Relaxed structures: Sc2InAl2N5

In Sc2InAl2N5, one Al atom in 8 (site 2 of 2) was replaced by Co or Zn. All runs used one cell of 40 atoms, in which the atoms and the lattice relaxed.

Sc2InAl2N5 (R3m), relaxed in LDA (Quantum ESPRESSO):
{"group": "R3m", "cell": {"a": 3.06, "c": 37.196}, "sites": [["Al", "3a", 0, 0, 0.3976], ["Al", "3a", 0, 0, 0.6014], ["In", "3a", 0, 0, 0.7988], ["N", "3a", 0, 0, 0.0937], ["N", "3a", 0, 0, 0.298], ["N", "3a", 0, 0, 0.5026], ["N", "3a", 0, 0, 0.7008], ["N", "3a", 0, 0, 0.9045], ["Sc", "3a", 0, 0, 0.2032], ["Sc", "3a", 0, 0, 0.9995]]}

Co substituting for Al (site 2 of 2) in Sc2InAl2N5 (R3m), 1 in 8, relaxed in LDA (Quantum ESPRESSO):
{"group": "R3m", "cell": {"a": 6.112, "c": 37.008}, "sites": [["Al", "3a", 0, 0, 0.1021], ["Al", "9b", 0.1668, 0.3337, 0.2311], ["Al", "9b", 0.1671, 0.3341, 0.4351], ["Co", "3a", 0, 0, 0.8951], ["In", "3a", 0, 0, 0.2992], ["In", "9b", 0.1677, 0.3353, 0.6316], ["N", "3a", 0, 0, 0.0024], ["N", "3a", 0, 0, 0.2009], ["N", "3a", 0, 0, 0.4044], ["N", "3a", 0, 0, 0.594], ["N", "3a", 0, 0, 0.7983], ["N", "9b", 0.0009, 0.5005, 0.4044], ["N", "9b", 0.0011, 0.5005, 0.002], ["N", "9b", 0.0018, 0.5009, 0.5926], ["N", "9b", 0.002, 0.501, 0.2014], ["N", "9b", 0.1668, 0.3335, 0.1315], ["Sc", "3a", 0, 0, 0.4995], ["Sc", "3a", 0, 0, 0.7028], ["Sc", "9b", 0.0005, 0.5002, 0.7035], ["Sc", "9b", 0.0027, 0.5014, 0.5007]]}

Zn substituting for Al (site 2 of 2) in Sc2InAl2N5 (R3m), 1 in 8, spin-polarized, relaxed in LDA (Quantum ESPRESSO):
{"group": "R3m", "cell": {"a": 6.139, "c": 37.2}, "sites": [["Al", "3a", 0, 0, 0.1017], ["Al", "9b", 0.1672, 0.3344, 0.4347], ["Al", "9b", 0.1675, 0.3351, 0.2307], ["In", "3a", 0, 0, 0.3002], ["In", "9b", 0.1671, 0.3343, 0.6318], ["N", "3a", 0, 0, 0.0024], ["N", "3a", 0, 0, 0.2006], ["N", "3a", 0, 0, 0.4044], ["N", "3a", 0, 0, 0.594], ["N", "3a", 0, 0, 0.7982], ["N", "9b", 0.0005, 0.5003, 0.4045], ["N", "9b", 0.0018, 0.5009, 0.7977], ["N", "9b", 0.0121, 0.506, 0.2001], ["N", "9b", 0.1674, 0.3349, 0.3362], ["N", "9b", 0.1733, 0.3467, 0.928], ["Sc", "3a", 0, 0, 0.4983], ["Sc", "3a", 0, 0, 0.7033], ["Sc", "9b", 0.0003, 0.5001, 0.7034], ["Sc", "9b", 0.0011, 0.5005, 0.5001], ["Zn", "3a", 0, 0, 0.8959]]}
